Crystal record: SrTiP2O8 (P-3)

This crystal was derived from SrHfP2O8 (P-3) by replacing Hf by Ti.

Structure relaxed by PBEsol in our DFT code. Relaxed separately: the hybrid HSE06 (our DFT code) and the hybrid HISS+SOC (our DFT code).

Computing times, on virtual CPUs of a shared AMD EPYC server
Method | k-points | One run
PBEsol (our DFT code) | 5×5×3 | 14 s on 1 CPU
r2SCAN (VASP) | 5×5×3 | not given
HSE06 (our DFT code) | 3×3×2 | 35 s on 1 CPU
HISS+SOC (our DFT code) | 3×3×2 | 2.3 min on 2 CPUs
One run is the wall time to compute the 12-atom cell from scratch, at fixed geometry with those k-points, plus any analysis of its bands, orbitals and charges, which differs between methods. Semilocal runs correct the energies, forces and stresses of HSE06 (our DFT code) and HISS+SOC (our DFT code) for a coarse k-mesh, and a single run's time leaves them out.

The formation energy's elemental references include orthorhombic P. A static permittivity above about 25 can be sensitive to the pseudopotential for Ti. Programs then differ by 10 to 40%, and two that agree can share an error. HISS is a doubly range-separated hybrid on PBE, with exact exchange only at middle range. The HSE06 k-mesh is coarse, which can put its gap about 0.05 eV off.

Property | Method and value
Band gap (eV) | PBEsol gives 2.76, HSE06 gives 4.40, HISS+SOC gives 5.25
Formation energy (eV/atom) | PBEsol gives −2.771, HSE06 gives −2.829
Volume per atom (Å³) | PBEsol gives 12.61, HSE06 gives 12.88, HISS+SOC gives 12.69
Mean static permittivity | PBEsol gives 27.0

In PBEsol the gap is indirect; the valence edge is mainly O p; the conduction edge is mainly Ti d. BLYP in the program VASP disagrees on the volume per atom, giving 13.79 Å³.

A sample of this composition has been made, with a cell that fits C2/c (Zhao et al., 2009).

At 0 K, PBEsol finds it unstable, with imaginary vibration at the zone centre (down to 61i cm⁻¹), though r2SCAN in the program VASP finds no imaginary vibration at the zone centre.

{"space_group": "P-3 (No. 147)", "abc_angstrom": [4.992, 4.992, 7.014], "angles": [90, 90, 120], "sites": [["O", "2d", 0.3333, 0.6667, 0.0399], ["O", "6g", 0.0942, 0.3412, 0.3313], ["P", "2d", 0.3333, 0.6667, 0.2555], ["Sr", "1a", 0, 0, 0], ["Ti", "1b", 0, 0, 0.5]]}